Crystal record: MgMnSe3 (I4/mcm)

This crystal was built from CaMnO3 (I4/mcm; itself made from SrTiO3 by substitution) by replacing O by Se, then replacing Ca by Mg.

Method
GPAW relaxed the cell in PBE, with GPAW's PBE PAW data sets, plane waves to 550 eV, Gaussian smearing of 0.1 eV. A copy was also relaxed with the machine-learned potential SevenNet-l3i5.

Computing times, on virtual CPUs of a shared server
Method | k-points | One run
PBE (GPAW) | 6×6×6 | 2.7 min on 8 CPUs
SevenNet-l3i5 | n/a | under 1 s on 1 CPU
One run is the wall time to compute the 10-atom cell from scratch, at fixed geometry with those k-points, plus any analysis of its bands, orbitals and charges, which differs between methods.

A machine-learned potential finds that this structure, once disturbed, distorts and gains at least 174 meV per atom. The density of states is a broadened average over interpolated bands, and can be 20% or more from the value at the Fermi level itself. The formation energy's elemental references include antiferromagnetic fcc Mn. Bulk MgMnSe3 was computed with one antiparallel order, which can lower its symmetry. At its relaxed geometry under PBE, the parallel order ends within 15 meV per magnetic atom, so the true order is left open.

Properties
Property | PBE | SevenNet-l3i5
Formation energy (eV/atom) | −0.434 | −0.450
Volume per atom (Å³) | 21.04 | 21.68
Density of states at E_F (states/eV per atom) | 0.30 | n/a

It has no band gap in PBE, and the states at the Fermi level are mainly Mn d and Se p.

Stability
At 0 K, SevenNet-l3i5 finds it unstable, with imaginary vibration at the zone centre (down to 126i cm⁻¹).

Structure
The crystal is tetragonal, I4/mcm (No. 140), with a = 6.210 Å, c = 10.913 Å. Its sites are Se 8h (0.149, 0.351, 0), 4a (0, 0, 1/4); Mg 4b (0, 1/2, 1/4); Mn 4c (0, 0, 0).